Relaxed structures: Sc5Co

Films of Sc5Co with (100) faces were cut to different thicknesses. Each has the bulk's composition, and bare surfaces. The in-plane lattice was held at the bulk's, and all atoms relaxed.

Sc5Co (C2/m), relaxed in r2SCAN+rVV10:
{"group": "C2/m", "cell": {"a": 11.039, "b": 3.266, "c": 7.65, "beta": 111.94}, "sites": [["Co", "2c", 0, 0, 0.5], ["Sc", "2a", 0, 0, 0], ["Sc", "4i", 0.1318, 0.5, 0.3727], ["Sc", "4i", 0.166, 0.5, 0.7856]]}

The (100) surface of Sc5Co (C2/m), 5.1 Å film, relaxed in r2SCAN:
6
Lattice="3.2756 0 0 0 7.6808 0 0 0 16.3741" pbc="T T F"
Sc 0 0.251 6.719
Sc 0 3.322 6.719
Co 1.638 1.786 8.187
Sc 1.638 5.627 8.187
Sc 0 0.251 9.655
Sc 0 3.322 9.655

The (100) surface of Sc5Co (C2/m), 5.1 Å film, relaxed in PBEsol:
6
Lattice="3.2446 0 0 0 7.5229 0 0 0 16.3741" pbc="T T F"
Sc 0 0.237 6.726
Sc 0 3.262 6.726
Co 1.622 1.75 8.187
Sc 1.622 5.511 8.187
Sc 0 0.237 9.648
Sc 0 3.262 9.648

The (100) surface of Sc5Co (C2/m), 5.1 Å film, relaxed in r2SCAN+rVV10:
6
Lattice="3.2655 0 0 0 7.6531 0 0 0 16.3741" pbc="T T F"
Sc 0 0.247 6.717
Sc 0 3.313 6.717
Co 1.633 1.78 8.187
Sc 1.633 5.606 8.187
Sc 0 0.247 9.658
Sc 0 3.313 9.658

The (100) surface of Sc5Co (C2/m), 10.1 Å film, relaxed in r2SCAN:
12
Lattice="3.2756 0 0 0 7.6808 0 0 0 21.442" pbc="T T F"
Sc 0 0.221 6.582
Sc 0 3.371 6.725
Co 1.638 1.816 7.971
Sc 1.638 5.658 8.334
Sc 0 0.311 9.505
Sc 0 3.284 9.784
Sc 1.638 5.916 11.658
Sc 1.638 1.207 11.937
Sc 0 3.542 13.108
Co 0 7.384 13.471
Sc 1.638 5.829 14.717
Sc 1.638 1.298 14.86

The (100) surface of Sc5Co (C2/m), 10.1 Å film, relaxed in PBEsol:
12
Lattice="3.2446 0 0 0 7.5229 0 0 0 21.442" pbc="T T F"
Sc 0 0.18 6.625
Sc 0 3.28 6.77
Co 1.622 1.753 8.007
Sc 1.622 5.523 8.353
Sc 0 0.275 9.526
Sc 0 3.239 9.806
Sc 1.622 5.771 11.636
Sc 1.622 1.213 11.916
Sc 0 3.487 13.089
Co 0 7.258 13.435
Sc 1.622 5.731 14.672
Sc 1.622 1.307 14.817

The (100) surface of Sc5Co (C2/m), 10.1 Å film, relaxed in r2SCAN+rVV10:
12
Lattice="3.2655 0 0 0 7.6531 0 0 0 21.442" pbc="T T F"
Sc 0 0.215 6.588
Sc 0 3.365 6.727
Co 1.633 1.811 7.982
Sc 1.633 5.637 8.343
Sc 0 0.308 9.51
Sc 0 3.274 9.787
Sc 1.633 5.892 11.655
Sc 1.633 1.205 11.932
Sc 0 3.53 13.099
Co 0 7.355 13.46
Sc 1.633 5.802 14.715
Sc 1.633 1.299 14.854

The (100) surface of Sc5Co (C2/m), 15.2 Å film, relaxed in r2SCAN:
18
Lattice="3.2756 0 0 0 7.6808 0 0 0 26.5099" pbc="T T F"
Sc 0 0.251 6.548
Sc 0 3.376 6.674
Co 1.638 1.838 7.943
Sc 1.638 5.67 8.266
Sc 0 0.306 9.483
Sc 0 3.306 9.731
Sc 1.638 5.911 11.541
Sc 1.638 1.254 11.915
Sc 0 3.573 13.255
Co 0 7.413 13.255
Sc 1.638 5.892 14.595
Sc 1.638 1.235 14.969
Sc 0 3.839 16.778
Sc 0 6.839 17.027
Sc 1.638 1.476 18.244
Co 1.638 5.308 18.567
Sc 0 3.77 19.836
Sc 0 6.895 19.962

The (100) surface of Sc5Co (C2/m), 15.2 Å film, relaxed in PBEsol:
18
Lattice="3.2446 0 0 0 7.5229 0 0 0 26.5099" pbc="T T F"
Sc 0 0.199 6.629
Sc 0 3.277 6.749
Co 1.622 1.769 8.012
Sc 1.622 5.52 8.332
Sc 0 0.263 9.544
Sc 0 3.234 9.784
Sc 1.622 5.75 11.553
Sc 1.622 1.23 11.94
Sc 0 3.499 13.255
Co 0 7.261 13.255
Sc 1.622 5.769 14.57
Sc 1.622 1.249 14.957
Sc 0 3.765 16.726
Sc 0 6.735 16.966
Sc 1.622 1.479 18.178
Co 1.622 5.23 18.498
Sc 0 3.722 19.761
Sc 0 6.8 19.881

The (100) surface of Sc5Co (C2/m), 15.2 Å film, relaxed in r2SCAN+rVV10:
18
Lattice="3.2655 0 0 0 7.6531 0 0 0 26.5099" pbc="T T F"
Sc 0 0.245 6.561
Sc 0 3.37 6.685
Co 1.633 1.834 7.961
Sc 1.633 5.65 8.283
Sc 0 0.304 9.496
Sc 0 3.297 9.743
Sc 1.633 5.887 11.545
Sc 1.633 1.252 11.917
Sc 0 3.56 13.255
Co 0 7.386 13.255
Sc 1.633 5.867 14.593
Sc 1.633 1.233 14.965
Sc 0 3.823 16.767
Sc 0 6.815 17.014
Sc 1.633 1.47 18.227
Co 1.633 5.286 18.548
Sc 0 3.75 19.825
Sc 0 6.874 19.949

The (100) surface of Sc5Co (C2/m), 20.3 Å film, relaxed in r2SCAN:
24
Lattice="3.2756 0 0 0 7.6808 0 0 0 31.5778" pbc="T T F"
Sc 0 0.24 6.514
Sc 0 3.369 6.643
Co 1.638 1.83 7.908
Sc 1.638 5.662 8.236
Sc 0 0.301 9.446
Sc 0 3.3 9.701
Sc 1.638 5.912 11.512
Sc 1.638 1.247 11.876
Sc 0 3.579 13.212
Co 0 7.421 13.231
Sc 1.638 5.893 14.571
Sc 1.638 1.248 14.928
Sc 0 3.844 16.65
Sc 0 6.88 17.007
Co 1.638 5.352 18.347
Sc 1.638 1.512 18.365
Sc 0 3.845 19.702
Sc 0 6.861 20.066
Sc 1.638 1.792 21.876
Sc 1.638 4.791 22.131
Sc 0 7.11 23.342
Co 0 3.261 23.67
Sc 1.638 1.723 24.934
Sc 1.638 4.851 25.064

The (100) surface of Sc5Co (C2/m), 20.3 Å film, relaxed in PBEsol:
24
Lattice="3.2446 0 0 0 7.5229 0 0 0 31.5778" pbc="T T F"
Sc 0 0.191 6.63
Sc 0 3.271 6.751
Co 1.622 1.76 8.012
Sc 1.622 5.512 8.332
Sc 0 0.256 9.542
Sc 0 3.228 9.785
Sc 1.622 5.747 11.561
Sc 1.622 1.225 11.934
Sc 0 3.499 13.264
Co 0 7.259 13.256
Sc 1.622 5.766 14.586
Sc 1.622 1.243 14.951
Sc 0 3.744 16.627
Sc 0 6.743 16.992
Sc 1.622 1.488 18.314
Co 1.622 5.251 18.322
Sc 0 3.762 19.644
Sc 0 6.763 20.017
Sc 1.622 1.759 21.792
Sc 1.622 4.731 22.036
Sc 0 6.998 23.246
Co 0 3.227 23.566
Sc 1.622 1.716 24.826
Sc 1.622 4.796 24.948

The (100) surface of Sc5Co (C2/m), 20.3 Å film, relaxed in r2SCAN+rVV10:
24
Lattice="3.2655 0 0 0 7.6531 0 0 0 31.5778" pbc="T T F"
Sc 0 0.242 6.536
Sc 0 3.37 6.662
Co 1.633 1.833 7.935
Sc 1.633 5.649 8.26
Sc 0 0.305 9.468
Sc 0 3.297 9.721
Sc 1.633 5.893 11.525
Sc 1.633 1.25 11.885
Sc 0 3.57 13.22
Co 0 7.397 13.239
Sc 1.633 5.87 14.577
Sc 1.633 1.247 14.932
Sc 0 3.826 16.646
Sc 0 6.856 17
Co 1.633 5.329 18.339
Sc 1.633 1.503 18.357
Sc 0 3.823 19.693
Sc 0 6.833 20.053
Sc 1.633 1.776 21.857
Sc 1.633 4.768 22.11
Sc 0 7.077 23.318
Co 0 3.24 23.642
Sc 1.633 1.703 24.915
Sc 1.633 4.831 25.042
